Relaxed structures: CsGaS2

In CsGaS2, a fraction x of the Cs atoms was replaced by Rb. Every composition used one cell of 16 atoms with 4 of these sites, and the atoms and the lattice relaxed.

CsGaS2 (C2/c), relaxed in PBE+D3 (SIESTA):
{"group": "C2/c", "cell": {"a": 7.547, "b": 12.316, "c": 5.999, "beta": 112.86}, "sites": [["Cs", "4e", 0, 0.3566, 0.75], ["Ga", "4e", 0, 0.0039, 0.25], ["S", "8f", 0.18, 0.1027, 0.594]]}

Cs3RbGa4S8 (C2), relaxed in PBE (GPAW):
{"group": "C2", "cell": {"a": 11.41, "b": 12.202, "c": 7.735, "beta": 105.09}, "sites": [["Cs", "2a", 0, 0.7691, 0], ["Cs", "4c", 0.2492, 0.4818, 0.2517], ["Ga", "2a", 0, 0.1324, 0], ["Ga", "2b", 0, 0.6265, 0.5], ["Ga", "4c", 0.2493, 0.1208, 0.252], ["Rb", "2b", 0, 0.2659, 0.5], ["S", "4c", 0.0721, 0.0289, 0.2585], ["S", "4c", 0.0787, 0.5195, 0.7523], ["S", "4c", 0.1731, 0.7251, 0.4921], ["S", "4c", 0.176, 0.2269, 0.9967]]}

Cs3RbGa4S8 (C2), relaxed in PBE+D3 (SIESTA):
{"group": "C2", "cell": {"a": 11.379, "b": 12.106, "c": 7.544, "beta": 104.53}, "sites": [["Cs", "2a", 0, 0.7687, 0], ["Cs", "4c", 0.2489, 0.4822, 0.2515], ["Ga", "2a", 0, 0.1318, 0], ["Ga", "2b", 0, 0.6267, 0.5], ["Ga", "4c", 0.2494, 0.1205, 0.2511], ["Rb", "2b", 0, 0.2683, 0.5], ["S", "4c", 0.074, 0.0255, 0.2616], ["S", "4c", 0.0796, 0.5166, 0.7551], ["S", "4c", 0.1719, 0.7284, 0.4908], ["S", "4c", 0.1743, 0.2292, 0.992]]}

CsRbGa2S4 (C2), relaxed in r2SCAN (VASP):
{"group": "C2", "cell": {"a": 7.458, "b": 12.001, "c": 5.9, "beta": 113.47}, "sites": [["Cs", "2a", 0, 0.3566, 0], ["Ga", "2a", 0, 0.9959, 0], ["Ga", "2b", 0, 0.0049, 0.5], ["Rb", "2b", 0, 0.6415, 0.5], ["S", "4c", 0.1821, 0.8984, 0.3488], ["S", "4c", 0.183, 0.1021, 0.8488]]}

CsRbGa2S4 (C2), relaxed in PBE+D3 (SIESTA):
{"group": "C2", "cell": {"a": 7.54, "b": 11.92, "c": 5.971, "beta": 113.29}, "sites": [["Cs", "2b", 0, 0.3581, 0.5], ["Ga", "2a", 0, 0.0047, 0], ["Ga", "2b", 0, 0.9946, 0.5], ["Rb", "2a", 0, 0.6438, 0], ["S", "4c", 0.1831, 0.8946, 0.8491], ["S", "4c", 0.1834, 0.1048, 0.3488]]}

CsRb3Ga4S8 (C2), relaxed in PBE (GPAW):
{"group": "C2", "cell": {"a": 11.138, "b": 11.738, "c": 7.86, "beta": 103.74}, "sites": [["Cs", "2a", 0, 0.7664, 0], ["Ga", "2a", 0, 0.134, 0], ["Ga", "2b", 0, 0.6269, 0.5], ["Ga", "4c", 0.2487, 0.1195, 0.2533], ["Rb", "2b", 0, 0.265, 0.5], ["Rb", "4c", 0.2496, 0.484, 0.253], ["S", "4c", 0.0648, 0.0265, 0.2542], ["S", "4c", 0.0734, 0.516, 0.748], ["S", "4c", 0.1794, 0.7272, 0.4945], ["S", "4c", 0.1822, 0.2307, 0.0037]]}

CsRb3Ga4S8 (C2), relaxed in PBE+D3 (SIESTA):
{"group": "C2", "cell": {"a": 11.25, "b": 11.689, "c": 7.564, "beta": 104.21}, "sites": [["Cs", "2a", 0, 0.7665, 0], ["Ga", "2a", 0, 0.1336, 0], ["Ga", "2b", 0, 0.6287, 0.5], ["Ga", "4c", 0.2494, 0.1192, 0.2513], ["Rb", "2b", 0, 0.2671, 0.5], ["Rb", "4c", 0.2495, 0.482, 0.2509], ["S", "4c", 0.0707, 0.0234, 0.2616], ["S", "4c", 0.0762, 0.5143, 0.7553], ["S", "4c", 0.1755, 0.7311, 0.4907], ["S", "4c", 0.1778, 0.232, 0.9928]]}

RbGaS2 (C2/c), relaxed in r2SCAN (VASP):
{"group": "C2/c", "cell": {"a": 7.526, "b": 11.525, "c": 5.889, "beta": 115.36}, "sites": [["Ga", "4e", 0, 0.0057, 0.75], ["Rb", "4e", 0, 0.3598, 0.25], ["S", "8f", 0.1853, 0.1053, 0.1099]]}

RbGaS2 (C2/c), relaxed in PBE (GPAW):
{"group": "C2/c", "cell": {"a": 8.017, "b": 11.439, "c": 6.028, "beta": 117.7}, "sites": [["Ga", "4e", 0, 0.0061, 0.75], ["Rb", "4e", 0, 0.3608, 0.25], ["S", "8f", 0.182, 0.1057, 0.1215]]}

RbGaS2 (C2/c), relaxed in PBE+D3 (SIESTA):
{"group": "C2/c", "cell": {"a": 7.598, "b": 11.461, "c": 5.944, "beta": 114.43}, "sites": [["Ga", "4e", 0, 0.0071, 0.75], ["Rb", "4e", 0, 0.3582, 0.25], ["S", "8f", 0.1866, 0.1077, 0.1085]]}
